Relaxed structures: InAuO

Biaxial strain was applied to InAuO in the (001) plane. Positive strain is tensile. Indices refer to the conventional cell of the ordered crystal (Cmme). The atoms and the rest of the lattice relaxed, so that the only stress is the imposed one.

InAuO (Cmme), -0.75% biaxial strain in the (001) plane, relaxed in PBE (VASP):
{"group": "Cmme", "cell": {"a": 6.355, "b": 8.407, "c": 4.837}, "sites": [["Au", "4f", 0.25, 0.25, 0.5], ["In", "4c", 0, 0, 0], ["O", "4g", 0, 0.25, 0.2375]]}

InAuO (Cmme), -1.5% biaxial strain in the (001) plane, relaxed in PBE (VASP):
{"group": "Cmme", "cell": {"a": 6.307, "b": 8.343, "c": 4.9}, "sites": [["Au", "4f", 0.25, 0.25, 0.5], ["In", "4c", 0, 0, 0], ["O", "4g", 0, 0.25, 0.238]]}

InAuO (Cmme), -2.25% biaxial strain in the (001) plane, relaxed in PBE (VASP) (doubtful):
{"group": "Cmme", "cell": {"a": 6.259, "b": 8.28, "c": 4.963}, "sites": [["Au", "4f", 0.25, 0.25, 0.5], ["In", "4c", 0, 0, 0], ["O", "4g", 0, 0.25, 0.2385]]}

InAuO (Cmme), -2.25% biaxial strain in the (001) plane, other dimensions held, relaxed in PBE (VASP):
{"group": "Cmme", "cell": {"a": 6.259, "b": 8.28, "c": 4.775}, "sites": [["Au", "4f", 0.25, 0.25, 0.5], ["In", "4c", 0, 0, 0], ["O", "4g", 0, 0.25, 0.2296]]}
